Relaxed structures: SrAl2Se4

In SrAl2Se4, one Al atom in 16 was replaced by Ge, In or Hg. All runs used one cell of 56 atoms, in which the atoms and the lattice relaxed.

Ge substituting for Al in SrAl2Se4 (Cccm), 1 in 16, spin-polarized, relaxed in r2SCAN:
56
Lattice="12.504 -0.0336 0 -6.2226 -11.0082 0 -6.252 0.0168 -11.0607" pbc="T T T"
Se 1.568 -8.271 -9.235
Se -4.69 -8.248 -9.231
Se -1.416 -2.837 -9.177
Se 4.681 -2.781 -9.22
Sr -0.016 -11.007 -8.284
Sr -3.111 -5.499 -8.3
Sr 3.145 -5.531 -8.289
Sr 0.017 -0.013 -8.295
Se -7.799 -8.254 -7.36
Se -1.547 -8.255 -7.356
Se -4.666 -2.733 -7.376
Se 1.589 -2.763 -7.344
Se -4.763 -10.068 -5.53
Se 1.489 -10.085 -5.531
Al -3.102 -8.358 -5.529
Al 3.15 -8.374 -5.532
Al 0.01 -8.164 -5.526
Al -6.242 -8.148 -5.535
Se 1.674 -6.453 -5.527
Se -4.578 -6.436 -5.534
Se -1.633 -4.571 -5.53
Se 4.619 -4.588 -5.531
Al 0.031 -2.858 -5.519
Al 6.283 -2.875 -5.541
Al -3.111 -2.652 -5.545
Al 3.141 -2.668 -5.515
Se 4.8 -0.955 -5.52
Se -1.452 -0.939 -5.54
Se -1.547 -8.271 -3.7
Se 4.705 -8.272 -3.705
Se 1.586 -2.75 -3.685
Se 7.841 -2.78 -3.717
Sr -6.268 -10.99 -2.777
Sr -3.107 -5.514 -2.771
Sr 3.141 -5.516 -2.761
Sr 6.269 -0.03 -2.766
Se 4.836 -2.854 -1.884
Se -4.684 -8.254 -1.826
Se 1.562 -8.265 -1.83
Se -1.571 -2.764 -1.841
Se -1.471 -10.111 0
Se 4.761 -10.081 0
Al -3.127 -8.381 0
Al 3.115 -8.362 0
Al 0.009 -8.185 0
Al 6.258 -8.177 0
Se -1.638 -6.467 0
Se 4.602 -6.45 0
Se 7.959 -4.631 0
Se 1.645 -4.542 0
Al 6.319 -2.919 0
Al -0.039 -2.838 0
Al 9.4 -2.689 0
Ge 3.175 -2.551 0
Se 7.748 -0.969 0
Se 1.292 -0.836 0

Ge substituting for Al in SrAl2Se4 (Cccm), 1 in 16, spin-polarized, relaxed in PBEsol:
56
Lattice="12.4309 -0.0234 0 -6.1947 -10.8067 0 -6.2154 0.0117 -10.8701" pbc="T T T"
Se -4.664 -8.1 -9.025
Se 1.556 -8.117 -9.028
Se -1.417 -2.768 -8.97
Se 4.654 -2.721 -9.015
Sr -3.101 -5.398 -8.158
Sr 0.016 -0.006 -8.152
Sr -0.019 -10.804 -8.138
Sr 3.122 -5.423 -8.148
Se -7.759 -8.104 -7.28
Se -1.544 -8.1 -7.276
Se -4.646 -2.686 -7.291
Se 1.572 -2.709 -7.269
Se -4.743 -9.93 -5.434
Se 1.472 -9.941 -5.436
Al -3.088 -8.208 -5.433
Al 3.127 -8.219 -5.437
Al -6.212 -7.993 -5.439
Al 0.004 -8.005 -5.431
Se -4.555 -6.27 -5.438
Se 1.66 -6.282 -5.432
Se -1.632 -4.534 -5.437
Se 4.584 -4.546 -5.433
Al 0.024 -2.809 -5.429
Al 6.24 -2.821 -5.441
Al -3.1 -2.598 -5.446
Al 3.116 -2.61 -5.424
Se -1.448 -0.874 -5.446
Se 4.768 -0.885 -5.425
Se -1.543 -8.116 -3.59
Se 4.672 -8.112 -3.594
Se 1.57 -2.697 -3.58
Se 7.787 -2.721 -3.601
Sr -6.235 -10.792 -2.732
Sr -3.094 -5.411 -2.722
Sr 3.114 -5.41 -2.712
Sr 6.232 -0.018 -2.718
Se 4.798 -2.78 -1.9
Se -1.562 -2.71 -1.855
Se -4.659 -8.105 -1.842
Se 1.552 -8.112 -1.845
Se -1.46 -9.966 0
Se 4.744 -9.944 0
Al -3.113 -8.23 0
Al 3.095 -8.215 0
Al 0.009 -8.023 0
Al 6.222 -8.017 0
Se -1.636 -6.297 0
Se 4.569 -6.284 0
Se 7.906 -4.576 0
Se 1.615 -4.536 0
Al -0.037 -2.801 0
Al 6.272 -2.848 0
Al 9.343 -2.621 0
Ge 3.146 -2.525 0
Se 7.699 -0.889 0
Se 1.308 -0.79 0

In substituting for Al in SrAl2Se4 (Cccm), 1 in 16, relaxed in r2SCAN:
56
Lattice="12.5212 -0.0154 0 -6.2471 -11.0234 0 -6.2606 0.0077 -11.0663" pbc="T T T"
Se -4.706 -8.273 -9.237
Se 1.554 -8.271 -9.24
Se -1.386 -2.821 -9.155
Se 4.674 -2.764 -9.223
Sr -0.034 -11.01 -8.284
Sr -3.14 -5.51 -8.306
Sr 3.145 -5.523 -8.294
Sr 0.026 -0.006 -8.295
Se -7.818 -8.265 -7.362
Se -1.562 -8.259 -7.357
Se -4.672 -2.739 -7.381
Se 1.599 -2.757 -7.337
Al -3.11 -2.654 -5.554
Se -4.78 -10.075 -5.528
Se 1.48 -10.083 -5.538
Al -3.117 -8.365 -5.529
Al 3.144 -8.372 -5.537
Al -6.261 -8.155 -5.536
Al 0 -8.163 -5.531
Se 1.666 -6.452 -5.532
Se -4.594 -6.444 -5.535
Se -1.634 -4.574 -5.535
Se 4.626 -4.581 -5.532
Al 0.032 -2.861 -5.521
Al 6.292 -2.868 -5.545
Al 3.15 -2.662 -5.513
Se -1.451 -0.941 -5.542
Se 4.809 -0.948 -5.525
Se -1.558 -8.273 -3.704
Se 4.698 -8.267 -3.709
Se 7.86 -2.764 -3.73
Se 1.588 -2.747 -3.685
Sr -6.294 -11.003 -2.783
Sr -3.116 -5.515 -2.772
Sr 3.121 -5.517 -2.76
Sr 6.287 -0.014 -2.771
Se 4.874 -2.829 -1.911
Se -4.707 -8.263 -1.826
Se 1.555 -8.28 -1.829
Se -1.587 -2.756 -1.844
Se -1.484 -10.112 0
Se 4.762 -10.074 0
Al -3.149 -8.389 0
Al 3.107 -8.366 0
Al -0.002 -8.187 0
Al 6.253 -8.165 0
Se -1.662 -6.48 0
Se 4.586 -6.446 0
Se 1.535 -4.649 0
Se 7.971 -4.612 0
Al -0.06 -2.876 0
Al 6.333 -2.896 0
Al 9.406 -2.667 0
In 3.158 -2.587 0
Se 1.295 -0.856 0
Se 7.76 -0.945 0

In substituting for Al in SrAl2Se4 (Cccm), 1 in 16, relaxed in PBEsol:
56
Lattice="12.4493 -0.0136 0 -6.2125 -10.8191 0 -6.2246 0.0068 -10.8765" pbc="T T T"
Se -4.675 -8.119 -9.031
Se 1.548 -8.117 -9.035
Se -1.38 -2.776 -8.95
Se 4.649 -2.711 -9.019
Sr -3.125 -5.405 -8.166
Sr 3.126 -5.42 -8.151
Sr 0.022 -0.004 -8.155
Sr -0.033 -10.807 -8.139
Se -7.775 -8.113 -7.283
Se -1.554 -8.104 -7.278
Se -4.652 -2.687 -7.297
Se 1.586 -2.704 -7.261
Al -3.098 -2.601 -5.458
Se -4.757 -9.934 -5.434
Se 1.467 -9.941 -5.442
Al -3.099 -8.213 -5.435
Al 3.126 -8.22 -5.442
Al -6.227 -7.998 -5.441
Al -0.003 -8.005 -5.436
Se -4.566 -6.276 -5.44
Se 1.658 -6.283 -5.437
Se -1.632 -4.536 -5.442
Se 4.592 -4.543 -5.435
Al 0.027 -2.812 -5.43
Al 6.252 -2.819 -5.446
Al 3.126 -2.608 -5.419
Se -1.446 -0.876 -5.45
Se 4.779 -0.883 -5.427
Se -1.55 -8.12 -3.594
Se 4.671 -8.11 -3.599
Se 1.572 -2.694 -3.579
Se 7.811 -2.711 -3.616
Sr -6.258 -10.8 -2.738
Sr -3.098 -5.413 -2.725
Sr 3.1 -5.412 -2.71
Sr 6.247 -0.01 -2.722
Se 4.844 -2.783 -1.926
Se -1.576 -2.704 -1.858
Se -4.677 -8.111 -1.842
Se 1.55 -8.126 -1.845
Se -1.467 -9.965 0
Se 4.742 -9.937 0
Al -3.129 -8.236 0
Al 3.092 -8.216 0
Al 0.005 -8.024 0
Al 6.222 -8.009 0
Se -1.652 -6.309 0
Se 4.56 -6.282 0
Se 1.531 -4.615 0
Se 7.928 -4.572 0
Al -0.057 -2.829 0
Al 6.292 -2.848 0
Al 9.353 -2.61 0
In 3.143 -2.541 0
Se 7.709 -0.88 0
Se 1.292 -0.797 0

Hg substituting for Al in SrAl2Se4 (Cccm), 1 in 16, relaxed in r2SCAN:
56
Lattice="12.5651 -0.0172 0 -6.2672 -10.9953 0 -6.2826 0.0086 -11.0468" pbc="T T T"
Se 1.569 -8.275 -9.224
Se -4.713 -8.237 -9.22
Se 4.676 -2.776 -9.199
Se -1.325 -2.853 -9.127
Sr -0.05 -10.993 -8.258
Sr -3.156 -5.452 -8.335
Sr 3.151 -5.519 -8.274
Sr 0.027 -0.016 -8.293
Se -4.707 -2.722 -7.37
Se -7.848 -8.243 -7.346
Se -1.561 -8.228 -7.349
Se 1.609 -2.751 -7.319
Al -3.126 -2.641 -5.559
Se 1.485 -10.055 -5.52
Se -4.797 -10.046 -5.526
Al -3.126 -8.339 -5.529
Al 3.156 -8.347 -5.518
Al -6.281 -8.128 -5.526
Al 0.001 -8.136 -5.52
Se -4.608 -6.421 -5.537
Se 1.675 -6.429 -5.51
Se -1.647 -4.557 -5.544
Se 4.635 -4.566 -5.502
Al 0.026 -2.851 -5.519
Al 6.309 -2.859 -5.528
Al 3.157 -2.649 -5.488
Se -1.463 -0.932 -5.549
Se 4.82 -0.94 -5.498
Se -1.566 -8.251 -3.7
Se 4.721 -8.237 -3.698
Se 7.891 -2.759 -3.728
Se 1.575 -2.731 -3.677
Sr -6.333 -10.984 -2.789
Sr -3.131 -5.51 -2.773
Sr 6.309 -0.025 -2.754
Sr 3.127 -5.46 -2.712
Se 4.958 -2.862 -1.92
Se -4.714 -8.266 -1.823
Se 1.57 -8.246 -1.827
Se -1.607 -2.767 -1.848
Se -1.464 -10.084 0
Se 4.777 -10.05 0
Al -3.151 -8.383 0
Al 3.123 -8.333 0
Al 0.007 -8.151 0
Al 6.287 -8.157 0
Se -1.67 -6.467 0
Se 4.625 -6.434 0
Se 1.511 -4.66 0
Se 8.018 -4.628 0
Al -0.075 -2.909 0
Al 6.368 -2.92 0
Al 9.439 -2.676 0
Hg 3.202 -2.444 0
Se 7.796 -0.954 0
Se 1.211 -0.868 0

Hg substituting for Al in SrAl2Se4 (Cccm), 1 in 16, relaxed in PBEsol:
56
Lattice="12.4916 -0.0091 0 -6.2373 -10.7904 0 -6.2458 0.0045 -10.8546" pbc="T T T"
Se -4.682 -8.082 -9.011
Se 1.56 -8.118 -9.016
Se 4.653 -2.716 -8.995
Se -1.329 -2.796 -8.915
Sr -3.14 -5.35 -8.189
Sr -0.049 -10.788 -8.118
Sr 3.126 -5.408 -8.13
Sr 0.02 -0.008 -8.15
Se -7.806 -8.09 -7.264
Se -1.557 -8.069 -7.269
Se -4.694 -2.677 -7.281
Se 1.596 -2.693 -7.244
Se -1.648 -4.519 -5.452
Al -3.116 -2.586 -5.463
Se -1.46 -0.866 -5.454
Se -4.778 -9.904 -5.429
Se 1.468 -9.909 -5.425
Al -3.112 -8.186 -5.434
Al 3.134 -8.191 -5.421
Al -6.25 -7.97 -5.428
Al -0.005 -7.974 -5.426
Se -4.583 -6.252 -5.442
Se 1.663 -6.257 -5.413
Se 4.598 -4.523 -5.403
Al 0.019 -2.8 -5.433
Al 6.265 -2.805 -5.422
Al 3.129 -2.59 -5.392
Se 4.786 -0.87 -5.4
Se -1.56 -8.094 -3.59
Se 4.689 -8.074 -3.586
Se 1.551 -2.681 -3.573
Se 7.841 -2.697 -3.611
Sr -6.295 -10.784 -2.736
Sr -3.119 -5.404 -2.725
Sr 3.106 -5.355 -2.665
Sr 6.266 -0.013 -2.705
Se 4.917 -2.801 -1.939
Se -1.593 -2.712 -1.859
Se -4.686 -8.113 -1.838
Se 1.563 -8.086 -1.843
Se -1.445 -9.927 0
Se 4.754 -9.908 0
Al -3.133 -8.227 0
Al 3.106 -8.177 0
Al 0.012 -7.976 0
Al 6.252 -7.998 0
Se -1.669 -6.289 0
Se 4.6 -6.264 0
Se 1.492 -4.646 0
Se 7.963 -4.572 0
Al -0.061 -2.854 0
Al 6.31 -2.854 0
Al 9.384 -2.61 0
Hg 3.17 -2.483 0
Se 7.741 -0.88 0
Se 1.237 -0.817 0
